Relaxed structures: Ca7La

Biaxial strain was applied to Ca7La in the (0001) plane. Positive strain is tensile. The atoms and the rest of the lattice relaxed, so that the only stress is the imposed one.

Ca7La (P-6m2), relaxed in r2SCAN (VASP):
{"group": "P-6m2", "cell": {"a": 7.841, "c": 6.402}, "sites": [["Ca", "1e", "2/3", "1/3", 0], ["Ca", "3j", 0.1696, 0.3391, 0], ["Ca", "3k", 0.3335, 0.1668, 0.5], ["La", "1d", "1/3", "2/3", 0.5]]}

Ca7La (P-6m2), relaxed in PBEsol (GPAW):
{"group": "P-6m2", "cell": {"a": 7.664, "c": 6.25}, "sites": [["Ca", "1e", "2/3", "1/3", 0], ["Ca", "3j", 0.17, 0.3401, 0], ["Ca", "3k", 0.3341, 0.167, 0.5], ["La", "1d", "1/3", "2/3", 0.5]]}

Ca7La (P-6m2), relaxed in WC (SIESTA):
{"group": "P-6m2", "cell": {"a": 7.634, "c": 6.177}, "sites": [["Ca", "1d", "1/3", "2/3", 0.5], ["Ca", "3j", 0.1669, 0.3339, 0], ["Ca", "3k", 0.3395, 0.1697, 0.5], ["La", "1e", "2/3", "1/3", 0]]}

Ca7La (P-6m2), -1% biaxial strain in the (0001) plane, relaxed in r2SCAN (VASP):
{"group": "P-6m2", "cell": {"a": 7.764, "c": 6.418}, "sites": [["Ca", "1d", "1/3", "2/3", 0.5], ["Ca", "3j", 0.1668, 0.3335, 0], ["Ca", "3k", 0.3385, 0.1693, 0.5], ["La", "1e", "2/3", "1/3", 0]]}

Ca7La (P-6m2), -1% biaxial strain in the (0001) plane, relaxed in PBEsol (GPAW):
{"group": "P-6m2", "cell": {"a": 7.588, "c": 6.267}, "sites": [["Ca", "1d", "1/3", "2/3", 0.5], ["Ca", "3j", 0.167, 0.3339, 0], ["Ca", "3k", 0.3394, 0.1697, 0.5], ["La", "1e", "2/3", "1/3", 0]]}

Ca7La (P-6m2), -1% biaxial strain in the (0001) plane, relaxed in WC (SIESTA):
{"group": "P-6m2", "cell": {"a": 7.558, "c": 6.198}, "sites": [["Ca", "1e", "2/3", "1/3", 0], ["Ca", "3j", 0.1695, 0.339, 0], ["Ca", "3k", 0.3338, 0.1669, 0.5], ["La", "1d", "1/3", "2/3", 0.5]]}

Ca7La (P-6m2), -2% biaxial strain in the (0001) plane, relaxed in r2SCAN (VASP):
{"group": "P-6m2", "cell": {"a": 7.685, "c": 6.434}, "sites": [["Ca", "1d", "1/3", "2/3", 0.5], ["Ca", "3j", 0.1667, 0.3335, 0], ["Ca", "3k", 0.3379, 0.169, 0.5], ["La", "1e", "2/3", "1/3", 0]]}

Ca7La (P-6m2), -2% biaxial strain in the (0001) plane, relaxed in PBEsol (GPAW):
{"group": "P-6m2", "cell": {"a": 7.511, "c": 6.284}, "sites": [["Ca", "1e", "2/3", "1/3", 0], ["Ca", "3j", 0.1693, 0.3387, 0], ["Ca", "3k", 0.3337, 0.1669, 0.5], ["La", "1d", "1/3", "2/3", 0.5]]}

Ca7La (P-6m2), -2% biaxial strain in the (0001) plane, relaxed in WC (SIESTA):
{"group": "P-6m2", "cell": {"a": 7.482, "c": 6.219}, "sites": [["Ca", "1e", "2/3", "1/3", 0], ["Ca", "3j", 0.1692, 0.3384, 0], ["Ca", "3k", 0.3337, 0.1668, 0.5], ["La", "1d", "1/3", "2/3", 0.5]]}

Ca7La (P-6m2), -3% biaxial strain in the (0001) plane, relaxed in r2SCAN (VASP):
{"group": "P-6m2", "cell": {"a": 7.607, "c": 6.449}, "sites": [["Ca", "1e", "2/3", "1/3", 0], ["Ca", "3j", 0.1687, 0.3373, 0], ["Ca", "3k", 0.3334, 0.1667, 0.5], ["La", "1d", "1/3", "2/3", 0.5]]}

Ca7La (P-6m2), -3% biaxial strain in the (0001) plane, relaxed in PBEsol (GPAW):
{"group": "P-6m2", "cell": {"a": 7.434, "c": 6.301}, "sites": [["Ca", "1d", "1/3", "2/3", 0.5], ["Ca", "3j", 0.1668, 0.3336, 0], ["Ca", "3k", 0.338, 0.169, 0.5], ["La", "1e", "2/3", "1/3", 0]]}

Ca7La (P-6m2), -3% biaxial strain in the (0001) plane, relaxed in WC (SIESTA):
{"group": "P-6m2", "cell": {"a": 7.405, "c": 6.238}, "sites": [["Ca", "1e", "2/3", "1/3", 0], ["Ca", "3j", 0.169, 0.3379, 0], ["Ca", "3k", 0.3335, 0.1668, 0.5], ["La", "1d", "1/3", "2/3", 0.5]]}

Ca7La (P-6m2), -3% biaxial strain in the (0001) plane, other dimensions held, relaxed in r2SCAN (VASP):
{"group": "P-6m2", "cell": {"a": 7.607, "c": 6.402}, "sites": [["Ca", "1e", "2/3", "1/3", 0], ["Ca", "3j", 0.1687, 0.3375, 0], ["Ca", "3k", 0.3334, 0.1667, 0.5], ["La", "1d", "1/3", "2/3", 0.5]]}

Ca7La (P-6m2), -3% biaxial strain in the (0001) plane, other dimensions held, relaxed in PBEsol (GPAW):
{"group": "P-6m2", "cell": {"a": 7.434, "c": 6.25}, "sites": [["Ca", "1d", "1/3", "2/3", 0.5], ["Ca", "3j", 0.1668, 0.3337, 0], ["Ca", "3k", 0.3382, 0.1691, 0.5], ["La", "1e", "2/3", "1/3", 0]]}

Ca7La (P-6m2), -3% biaxial strain in the (0001) plane, other dimensions held, relaxed in WC (SIESTA):
{"group": "P-6m2", "cell": {"a": 7.405, "c": 6.176}, "sites": [["Ca", "1e", "2/3", "1/3", 0], ["Ca", "3j", 0.1691, 0.3382, 0], ["Ca", "3k", 0.3336, 0.1668, 0.5], ["La", "1d", "1/3", "2/3", 0.5]]}
